Crystal record: Au6CuSn12 (R-3)

The starting structure is a calculated one from the Alexandria database (agm006123860).

Structure relaxed by r2SCAN in our DFT code. Relaxed separately: PBEsol (our DFT code) and the machine-learned potential SevenNet-l3i5.

Computing times, on virtual CPUs of a shared AMD EPYC server
Method | k-points | One run
r2SCAN (our DFT code) | 5×5×5 | 1.9 min on 2 CPUs
r2SCAN (VASP) | 5×5×5 | not given
PBEsol (our DFT code) | 5×5×5 | 82 s on 2 CPUs
TM (VASP) | 5×5×5 | not given
r2SCAN+rVV10 (our DFT code) | 5×5×5 | 73 s on 2 CPUs
HSE06 (our DFT code) | 5×5×5 | 2.5 min on 16 CPUs
SevenNet-l3i5 | n/a | under 1 s on 1 CPU
One run is the wall time to compute the 19-atom cell from scratch, at fixed geometry with those k-points, plus any analysis of its bands, orbitals and charges, which differs between methods.

The density of states is a broadened average over interpolated bands, and can be 20% or more from the value at the Fermi level itself.

Property | Method and value
Formation energy (eV/atom) | r2SCAN gives −0.042, PBEsol gives −0.128, SevenNet-l3i5 gives −0.116
Volume per atom (Å³) | r2SCAN gives 25.56, PBEsol gives 25.13, SevenNet-l3i5 gives 26.69
Bulk modulus (GPa) | PBEsol gives 71, SevenNet-l3i5 gives 56
Density of states within 0.4 eV of E_F (states/eV per atom) | r2SCAN gives 0.37, PBEsol gives 0.40
Highest phonon at Γ (cm⁻¹) | PBEsol gives 192, SevenNet-l3i5 gives 152

It has no band gap in r2SCAN. It has none in HSE06 either. With 6×6×6 k-points in place of 5×5×5, r2SCAN gives a density of states within 0.4 eV of E_F of 0.40 states/eV per atom.

At 0 K, PBEsol finds no imaginary vibration at the zone centre.

data_Au6CuSn12
_symmetry_space_group_name_H-M 'R-3'
_symmetry_Int_Tables_number 148
_cell_length_a 12.128
_cell_length_b 12.128
_cell_length_c 11.436
_cell_angle_alpha 90
_cell_angle_beta 90
_cell_angle_gamma 120
loop_
_atom_site_label
_atom_site_fract_x
_atom_site_fract_y
_atom_site_fract_z
Cu1 0 0 0
Sn1 0.1063 0.4817 0.0715
Sn2 0.214 0.167 0.1043
Au1 0.2815 0.41 0.0118